Computed properties of HfTaTi2O8 (P-4m2)

HfTaTi2O8 was derived from HfZrTi2O8 (P-4m2; itself made from HfO2 by substitution) by replacing Zr by Ta.

We optimised the atoms and lattice with plane-wave PBE in VASP, keeping the symmetry. For comparison we relaxed it with the machine-learned potential SevenNet-l3i5.

Computing times, on virtual CPUs of a shared server
Method | k-points | One run
PBE (VASP) | 8×8×3 | 3.1 min on 4 CPUs
SevenNet-l3i5 | n/a | under 1 s on 1 CPU
One run is the wall time to compute the 12-atom cell from scratch, at fixed geometry with those k-points, plus any analysis of its bands, orbitals and charges, which differs between methods.

A machine-learned potential finds that this structure, once disturbed, distorts and gains at least 94 meV per atom. The density of states is a broadened average over interpolated bands, and can be 20% or more from the value at the Fermi level itself. The orbitals' densities at the program's own Fermi level add up to more than the PBE density of states. Two such values in three are over 10% too low, and some by half. PBE often misses the gap of magnetic compounds like this one. The spins were started parallel, and another order may lie lower.

Formation energy (eV/atom): PBE gives −2.958, SevenNet-l3i5 gives −2.952
Spin moment per atom (μB): PBE gives 0.08
Volume per atom (Å³): PBE gives 10.61, SevenNet-l3i5 gives 10.61
Density of states within 0.4 eV of E_F (states/eV per atom): PBE gives 0.33

It has no band gap in PBE, and the states at the Fermi level are mainly Ti d.

At 0 K, SevenNet-l3i5 finds it unstable, with imaginary vibration at the zone centre (down to 128i cm⁻¹).

The crystal is tetragonal (P-4m2). Its primitive cell in extended XYZ format, in Å:
12
Lattice="3.4989 0 0 0 3.4989 0 0 0 10.3983" pbc="T T T"
O 0 1.749 3.508
O 1.749 0 4.196
O 1.749 0 1.634
O 0 1.749 0.885
O 0 1.749 8.765
O 1.749 0 9.514
O 1.749 0 6.891
O 0 1.749 6.203
Ti 1.749 1.749 2.673
Ti 1.749 1.749 7.726
Ta 0 0 0
Hf 0 0 5.199